Relaxed structures: Ba2SrHf2O7

In Ba2SrHf2O7, every Ba atom was replaced by Ca, Pb or Ra. Each began in the structure of Ba2SrHf2O7, and the atoms and the lattice relaxed within its symmetry.

Ba2SrHf2O7 (I4/mmm), relaxed in HISS+SOC (our DFT code):
{"group": "I4/mmm", "cell": {"a": 4.132, "c": 21.602}, "sites": [["Ba", "4e", 0, 0, 0.1857], ["Hf", "4e", 0, 0, 0.4048], ["O", "2b", 0, 0, 0.5], ["O", "4e", 0, 0, 0.3082], ["O", "8g", 0, 0.5, 0.0932], ["Sr", "2a", 0, 0, 0]]}

Ba2SrHf2O7 (I4/mmm), relaxed in WC (SIESTA):
{"group": "I4/mmm", "cell": {"a": 4.13, "c": 21.581}, "sites": [["Ba", "4e", 0, 0, 0.1854], ["Hf", "4e", 0, 0, 0.4046], ["O", "2b", 0, 0, 0.5], ["O", "4e", 0, 0, 0.3078], ["O", "8g", 0, 0.5, 0.0932], ["Sr", "2a", 0, 0, 0]]}

Ca2SrHf2O7 (I4/mmm), relaxed in PBEsol (our DFT code):
{"group": "I4/mmm", "cell": {"a": 4.082, "c": 20.062}, "sites": [["Ca", "4e", 0, 0, 0.1872], ["Hf", "4e", 0, 0, 0.3959], ["O", "2b", 0, 0, 0.5], ["O", "4e", 0, 0, 0.2947], ["O", "8g", 0, 0.5, 0.1025], ["Sr", "2a", 0, 0, 0]]}

Ca2SrHf2O7 (I4/mmm), relaxed in HISS+SOC (our DFT code):
{"group": "I4/mmm", "cell": {"a": 4.081, "c": 20.132}, "sites": [["Ca", "4e", 0, 0, 0.1877], ["Hf", "4e", 0, 0, 0.3962], ["O", "2b", 0, 0, 0.5], ["O", "4e", 0, 0, 0.2956], ["O", "8g", 0, 0.5, 0.1023], ["Sr", "2a", 0, 0, 0]]}

Pb2SrHf2O7 (I4/mmm), relaxed in PBEsol (our DFT code):
{"group": "I4/mmm", "cell": {"a": 4.102, "c": 20.888}, "sites": [["Hf", "4e", 0, 0, 0.4017], ["O", "2b", 0, 0, 0.5], ["O", "4e", 0, 0, 0.301], ["O", "8g", 0, 0.5, 0.0943], ["Pb", "4e", 0, 0, 0.189], ["Sr", "2a", 0, 0, 0]]}

Pb2SrHf2O7 (I4/mmm), relaxed in r2SCAN (our DFT code):
{"group": "I4/mmm", "cell": {"a": 4.117, "c": 20.986}, "sites": [["Hf", "4e", 0, 0, 0.402], ["O", "2b", 0, 0, 0.5], ["O", "4e", 0, 0, 0.3013], ["O", "8g", 0, 0.5, 0.0947], ["Pb", "4e", 0, 0, 0.1896], ["Sr", "2a", 0, 0, 0]]}

Pb2SrHf2O7 (I4/mmm), relaxed in HISS+SOC (our DFT code):
{"group": "I4/mmm", "cell": {"a": 4.107, "c": 20.851}, "sites": [["Hf", "4e", 0, 0, 0.4019], ["O", "2b", 0, 0, 0.5], ["O", "4e", 0, 0, 0.3003], ["O", "8g", 0, 0.5, 0.0952], ["Pb", "4e", 0, 0, 0.1904], ["Sr", "2a", 0, 0, 0]]}

Pb2SrHf2O7 (I4/mmm), relaxed in WC (SIESTA):
{"group": "I4/mmm", "cell": {"a": 4.101, "c": 21.01}, "sites": [["Hf", "4e", 0, 0, 0.4022], ["O", "2b", 0, 0, 0.5], ["O", "4e", 0, 0, 0.3023], ["O", "8g", 0, 0.5, 0.0941], ["Pb", "4e", 0, 0, 0.1885], ["Sr", "2a", 0, 0, 0]]}

Ra2SrHf2O7 (I4/mmm), relaxed in PBEsol (our DFT code):
{"group": "I4/mmm", "cell": {"a": 4.151, "c": 21.993}, "sites": [["Hf", "4e", 0, 0, 0.4067], ["O", "2b", 0, 0, 0.5], ["O", "4e", 0, 0, 0.3114], ["O", "8g", 0, 0.5, 0.0909], ["Ra", "4e", 0, 0, 0.1847], ["Sr", "2a", 0, 0, 0]]}

Ra2SrHf2O7 (I4/mmm), relaxed in r2SCAN (our DFT code):
{"group": "I4/mmm", "cell": {"a": 4.168, "c": 22.184}, "sites": [["Hf", "4e", 0, 0, 0.4073], ["O", "2b", 0, 0, 0.5], ["O", "4e", 0, 0, 0.3125], ["O", "8g", 0, 0.5, 0.0905], ["Ra", "4e", 0, 0, 0.1847], ["Sr", "2a", 0, 0, 0]]}

Ra2SrHf2O7 (I4/mmm), relaxed in HISS+SOC (our DFT code):
{"group": "I4/mmm", "cell": {"a": 4.153, "c": 22.074}, "sites": [["Hf", "4e", 0, 0, 0.4072], ["O", "2b", 0, 0, 0.5], ["O", "4e", 0, 0, 0.3123], ["O", "8g", 0, 0.5, 0.0908], ["Ra", "4e", 0, 0, 0.1849], ["Sr", "2a", 0, 0, 0]]}

Ra2SrHf2O7 (I4/mmm), held on the lattice of Ba2SrHf2O7, relaxed in HSE06 (our DFT code):
{"group": "I4/mmm", "cell": {"a": 4.146, "c": 21.645}, "sites": [["Hf", "4e", 0, 0, 0.4062], ["O", "2b", 0, 0, 0.5], ["O", "4e", 0, 0, 0.3101], ["O", "8g", 0, 0.5, 0.0912], ["Ra", "4e", 0, 0, 0.1854], ["Sr", "2a", 0, 0, 0]]}

Ra2SrHf2O7 (I4/mmm), held on the lattice of Ba2SrHf2O7, relaxed in PBEsol (our DFT code):
{"group": "I4/mmm", "cell": {"a": 4.13, "c": 21.507}, "sites": [["Hf", "4e", 0, 0, 0.4059], ["O", "2b", 0, 0, 0.5], ["O", "4e", 0, 0, 0.3094], ["O", "8g", 0, 0.5, 0.0911], ["Ra", "4e", 0, 0, 0.1852], ["Sr", "2a", 0, 0, 0]]}

Ra2SrHf2O7 (I4/mmm), held on the lattice of Ba2SrHf2O7, relaxed in r2SCAN (our DFT code):
{"group": "I4/mmm", "cell": {"a": 4.146, "c": 21.688}, "sites": [["Hf", "4e", 0, 0, 0.4065], ["O", "2b", 0, 0, 0.5], ["O", "4e", 0, 0, 0.3105], ["O", "8g", 0, 0.5, 0.0908], ["Ra", "4e", 0, 0, 0.1854], ["Sr", "2a", 0, 0, 0]]}

Ra2SrHf2O7 (I4/mmm), held on the lattice of Ba2SrHf2O7, relaxed in HISS+SOC (our DFT code):
{"group": "I4/mmm", "cell": {"a": 4.132, "c": 21.6}, "sites": [["Hf", "4e", 0, 0, 0.4064], ["O", "2b", 0, 0, 0.5], ["O", "4e", 0, 0, 0.3103], ["O", "8g", 0, 0.5, 0.0911], ["Ra", "4e", 0, 0, 0.1856], ["Sr", "2a", 0, 0, 0]]}
